Crystal record: Sn5Se4Te (I-4m2)

Sn5Se4Te was modelled from Pb5Se4Te (I-4m2; itself made from Cd5S4Te by substitution) by replacing Pb by Sn.

The geometry is from PBEsol (VASP, 450 eV cutoff) under symmetry constraints.

Computing times, on virtual CPUs of a shared server
Method | k-points | One run
PBEsol (VASP) | 6×6×6 | 2.4 min on 2 CPUs
One run is the wall time to compute the 10-atom cell from scratch, at fixed geometry with those k-points, plus any analysis of its bands, orbitals and charges, which differs between methods.

The cell's proportions changed by 98% as it relaxed. A machine-learned potential finds that this structure, once disturbed, distorts and gains at least 103 meV per atom. The density of states is a broadened average over interpolated bands, and can be 20% or more from the value at the Fermi level itself.

data_Sn5Se4Te
_symmetry_space_group_name_H-M 'I-4m2'
_symmetry_Int_Tables_number 119
_cell_length_a 5.418
_cell_length_b 5.418
_cell_length_c 19.197
_cell_angle_alpha 90
_cell_angle_beta 90
_cell_angle_gamma 90
loop_
_atom_site_label
_atom_site_fract_x
_atom_site_fract_y
_atom_site_fract_z
Se1 0 0.5 0.1466
Se2 0.5 0 0.047
Te1 0.5 0 0.25
Sn1 0 0 0.1765
Sn2 0 0 0.4058
Sn3 0 0 0

Property | PBEsol
Formation energy (eV/atom) | −0.205
Volume per atom (Å³) | 28.18
Density of states at E_F (states/eV per atom) | 0.37

It has no band gap in PBEsol, and the states at the Fermi level are mainly Sn p and Se p. The machine-learned potential PET-MAD-S 1.6 has no result, as it relaxes the parent to another structure.